Crystal record: SnGe3Pb6 (R3m)

This crystal was built from SnGe3Si6 (R3m; itself made from Si by substitution) by replacing Si by Pb.

Method
The geometry is from r2SCAN (our DFT code, 500 eV cutoff) under symmetry constraints. Values from PBEsol (our DFT code) follow a separate relaxation.

Computing times, on virtual CPUs of a shared AMD EPYC server
Method | k-points | One run
r2SCAN (our DFT code) | 8×8×8 | 2.8 min on 2 CPUs
r2SCAN (VASP) | 8×8×8 | not given
PBEsol (our DFT code) | 8×8×8 | 3.6 min on 1 CPU
rSCAN (VASP) | 8×8×8 | not given
HSE06 (our DFT code) | 5×5×5 | 1.7 min on 8 CPUs
HISS (our DFT code) | 5×5×5 | 2.1 min on 8 CPUs
One run is the wall time to compute the 10-atom cell from scratch, at fixed geometry with those k-points, plus any analysis of its bands, orbitals and charges, which differs between methods.

A machine-learned potential finds that this structure, once disturbed, distorts and gains at least 117 meV per atom. The density of states is a broadened average over interpolated bands, and can be 20% or more from the value at the Fermi level itself.

Properties
Formation energy (eV/atom): r2SCAN gives 0.238, PBEsol gives 0.307
Volume per atom (Å³): r2SCAN gives 35.24, PBEsol gives 34.69
Density of states at E_F (states/eV per atom): r2SCAN gives 0.21, PBEsol gives 0.25

It has no band gap in r2SCAN, and the states at the Fermi level are mainly Pb p and Ge p. Local-orbital LDA in the program CP2K disagrees on the volume per atom, giving 32.05 Å³. The machine-learned potential MACE-MPA-0 has no result, as its cell changes shape by over a third as it relaxes.

Stability
In r2SCAN it is unstable against its elements.

Structure
data_SnGe3Pb6
_symmetry_space_group_name_H-M 'R3m'
_symmetry_Int_Tables_number 160
_cell_length_a 4.592
_cell_length_b 4.592
_cell_length_c 57.908
_cell_angle_alpha 90
_cell_angle_beta 90
_cell_angle_gamma 120
loop_
_atom_site_label
_atom_site_fract_x
_atom_site_fract_y
_atom_site_fract_z
Pb1 0 0 0.0461
Pb2 0 0 0.4533
Pb3 0 0 0.0976
Pb4 0 0 0.8489
Pb5 0 0 0.257
Pb6 0 0 0.901
Ge1 0 0 0.5005
Ge2 0 0 0.6474
Ge3 0 0 0.3045
Sn1 0 0 0.6936